Computed properties of La5As4Sb (C2/m)

La5As4Sb was modelled from La5P4Sb (C2/m) by replacing P by As.

Structure relaxed by PBEsol in the program VASP. Also run on that structure: r2SCAN (VASP) and TASK (VASP). Relaxed separately: the machine-learned potential MACE-MPA-0.

Computing times, on virtual CPUs of a shared Intel Xeon server
Method | k-points | One run
PBEsol (VASP) | 8×8×8 | 3.2 min on 16 CPUs
r2SCAN (VASP) | 8×8×8 | 42 min on 8 CPUs
TASK (VASP) | 8×8×8 | 11 min on 8 CPUs
MACE-MPA-0 | n/a | under 1 s on 1 CPU
One run is the wall time to compute the 10-atom cell from scratch, at fixed geometry with those k-points, plus any analysis of its bands, orbitals and charges, which differs between methods.

Spin-orbit coupling is left out of the properties listed below, though the crystal holds Sb. TASK is a meta-GGA for band gaps, whose exchange depends strongly on the kinetic energy density, with LDA correlation. The density of states is a broadened average over interpolated bands, and can be 20% or more from the value at the Fermi level itself.

The crystal is monoclinic (C2/m). Its primitive cell in extended XYZ format, in Å:
10
Lattice="-4.3622 0 0 2.1811 7.2473 -0.0077 2.1811 1.9514 -9.3257" pbc="T T T"
As 0 7.846 -6.566
As 0 1.353 -2.767
As 0 3.907 -8.388
As 0 5.292 -0.945
Sb 2.181 4.599 -4.667
La 0 0 0
La -2.181 3.285 -1.789
La 2.181 5.914 -7.544
La 0 6.692 -3.683
La 0 2.506 -5.65

Property | Method and value
Band gap (eV) | PBEsol gives 0.00, r2SCAN gives 0.00, TASK gives 0.22
Formation energy (eV/atom) | PBEsol gives −1.470, MACE-MPA-0 gives −1.503
Volume per atom (Å³) | PBEsol gives 29.48, MACE-MPA-0 gives 30.87
Bulk modulus (GPa) | MACE-MPA-0 gives 59
Density of states within 0.4 eV of E_F (states/eV per atom) | PBEsol gives 0.21, r2SCAN gives 0.13

It has no band gap in PBEsol.

At 0 K, MACE-MPA-0 finds no imaginary vibration in a supercell of 80 atoms.